Relaxed structures: Co2AlSi2

In Co2AlSi2, one Al atom in 6 was replaced by Cr, Mo or Pd. All runs used one cell of 30 atoms, in which the atoms and the lattice relaxed.

Cr substituting for Al in Co2AlSi2 (P-3m1), 1 in 6, spin-polarized, relaxed in r2SCAN:
{"group": "P-31m", "cell": {"a": 6.757, "c": 9.171}, "sites": [["Al", "1b", 0, 0, 0.5], ["Al", "2c", "1/3", "2/3", 0], ["Al", "2d", "1/3", "2/3", 0.5], ["Co", "6k", 0, 0.3327, 0.4191], ["Co", "6k", 0, 0.3369, 0.9183], ["Cr", "1a", 0, 0, 0], ["Si", "6k", 0, 0.3261, 0.1735], ["Si", "6k", 0, 0.3365, 0.6739]]}

Cr substituting for Al in Co2AlSi2 (P-3m1), 1 in 6, spin-polarized, relaxed in PBEsol:
{"group": "P-31m", "cell": {"a": 6.737, "c": 9.174}, "sites": [["Al", "1b", 0, 0, 0.5], ["Al", "2c", "1/3", "2/3", 0], ["Al", "2d", "1/3", "2/3", 0.5], ["Co", "6k", 0, 0.3298, 0.0811], ["Co", "6k", 0, 0.3322, 0.5812], ["Cr", "1a", 0, 0, 0], ["Si", "6k", 0, 0.3288, 0.8263], ["Si", "6k", 0, 0.3374, 0.3262]]}

Cr substituting for Al in Co2AlSi2 (P-3m1), 1 in 6, spin-polarized, relaxed in r2SCAN+rVV10:
{"group": "P-31m", "cell": {"a": 6.742, "c": 9.16}, "sites": [["Al", "1b", 0, 0, 0.5], ["Al", "2c", "1/3", "2/3", 0], ["Al", "2d", "1/3", "2/3", 0.5], ["Co", "6k", 0, 0.3327, 0.4191], ["Co", "6k", 0, 0.3367, 0.9184], ["Cr", "1a", 0, 0, 0], ["Si", "6k", 0, 0.3262, 0.1736], ["Si", "6k", 0, 0.3365, 0.6739]]}

Cr substituting for Al in Co2AlSi2 (P-3m1), 1 in 6, spin-polarized, relaxed in HSE06 (doubtful):
{"group": "P-31m", "cell": {"a": 6.751, "c": 9.096}, "sites": [["Al", "1b", 0, 0, 0.5], ["Al", "2c", "1/3", "2/3", 0], ["Al", "2d", "1/3", "2/3", 0.5], ["Co", "6k", 0, 0.3327, 0.4199], ["Co", "6k", 0, 0.3383, 0.9188], ["Cr", "1a", 0, 0, 0], ["Si", "6k", 0, 0.3269, 0.1734], ["Si", "6k", 0, 0.3362, 0.6742]]}

Mo substituting for Al in Co2AlSi2 (P-3m1), 1 in 6, relaxed in r2SCAN:
{"group": "P-31m", "cell": {"a": 6.774, "c": 9.207}, "sites": [["Al", "1b", 0, 0, 0.5], ["Al", "2c", "1/3", "2/3", 0], ["Al", "2d", "1/3", "2/3", 0.5], ["Co", "6k", 0, 0.3323, 0.9175], ["Co", "6k", 0, 0.3324, 0.419], ["Mo", "1a", 0, 0, 0], ["Si", "6k", 0, 0.3347, 0.1762], ["Si", "6k", 0, 0.3361, 0.6718]]}

Mo substituting for Al in Co2AlSi2 (P-3m1), 1 in 6, relaxed in PBEsol:
{"group": "P-31m", "cell": {"a": 6.774, "c": 9.2}, "sites": [["Al", "1b", 0, 0, 0.5], ["Al", "2c", "1/3", "2/3", 0], ["Al", "2d", "1/3", "2/3", 0.5], ["Co", "6k", 0, 0.3323, 0.419], ["Co", "6k", 0, 0.3324, 0.9175], ["Mo", "1a", 0, 0, 0], ["Si", "6k", 0, 0.3338, 0.1758], ["Si", "6k", 0, 0.3363, 0.6718]]}

Mo substituting for Al in Co2AlSi2 (P-3m1), 1 in 6, relaxed in r2SCAN+rVV10:
{"group": "P-31m", "cell": {"a": 6.76, "c": 9.195}, "sites": [["Al", "1b", 0, 0, 0.5], ["Al", "2c", "1/3", "2/3", 0], ["Al", "2d", "1/3", "2/3", 0.5], ["Co", "6k", 0, 0.3324, 0.0824], ["Co", "6k", 0, 0.3324, 0.5809], ["Mo", "1a", 0, 0, 0], ["Si", "6k", 0, 0.3348, 0.8237], ["Si", "6k", 0, 0.3361, 0.3281]]}

Mo substituting for Al in Co2AlSi2 (P-3m1), 1 in 6, relaxed in HSE06:
{"group": "P-31m", "cell": {"a": 6.747, "c": 9.146}, "sites": [["Al", "1b", 0, 0, 0.5], ["Al", "2c", "1/3", "2/3", 0], ["Al", "2d", "1/3", "2/3", 0.5], ["Co", "6k", 0, 0.332, 0.0813], ["Co", "6k", 0, 0.3322, 0.5806], ["Mo", "1a", 0, 0, 0], ["Si", "6k", 0, 0.3338, 0.8234], ["Si", "6k", 0, 0.337, 0.3279]]}

Pd substituting for Al in Co2AlSi2 (P-3m1), 1 in 6, relaxed in r2SCAN:
{"group": "P-31m", "cell": {"a": 6.786, "c": 9.16}, "sites": [["Al", "1b", 0, 0, 0.5], ["Al", "2c", "1/3", "2/3", 0], ["Al", "2d", "1/3", "2/3", 0.5], ["Co", "6k", 0, 0.3318, 0.4194], ["Co", "6k", 0, 0.3415, 0.9174], ["Pd", "1a", 0, 0, 0], ["Si", "6k", 0, 0.3283, 0.173], ["Si", "6k", 0, 0.3378, 0.6736]]}

Pd substituting for Al in Co2AlSi2 (P-3m1), 1 in 6, relaxed in PBEsol:
{"group": "P-31m", "cell": {"a": 6.784, "c": 9.156}, "sites": [["Al", "1b", 0, 0, 0.5], ["Al", "2c", "1/3", "2/3", 0], ["Al", "2d", "1/3", "2/3", 0.5], ["Co", "6k", 0, 0.3318, 0.5806], ["Co", "6k", 0, 0.3422, 0.0826], ["Pd", "1a", 0, 0, 0], ["Si", "6k", 0, 0.3262, 0.8274], ["Si", "6k", 0, 0.3383, 0.3265]]}

Pd substituting for Al in Co2AlSi2 (P-3m1), 1 in 6, relaxed in r2SCAN+rVV10:
{"group": "P-31m", "cell": {"a": 6.771, "c": 9.148}, "sites": [["Al", "1b", 0, 0, 0.5], ["Al", "2c", "1/3", "2/3", 0], ["Al", "2d", "1/3", "2/3", 0.5], ["Co", "6k", 0, 0.3318, 0.5805], ["Co", "6k", 0, 0.3414, 0.0825], ["Pd", "1a", 0, 0, 0], ["Si", "6k", 0, 0.3282, 0.8269], ["Si", "6k", 0, 0.3378, 0.3263]]}

Pd substituting for Al in Co2AlSi2 (P-3m1), 1 in 6, relaxed in HSE06:
{"group": "P-31m", "cell": {"a": 6.769, "c": 9.088}, "sites": [["Al", "1b", 0, 0, 0.5], ["Al", "2c", "1/3", "2/3", 0], ["Al", "2d", "1/3", "2/3", 0.5], ["Co", "6k", 0, 0.3318, 0.4199], ["Co", "6k", 0, 0.3415, 0.9176], ["Pd", "1a", 0, 0, 0], ["Si", "6k", 0, 0.3267, 0.1724], ["Si", "6k", 0, 0.3385, 0.6737]]}
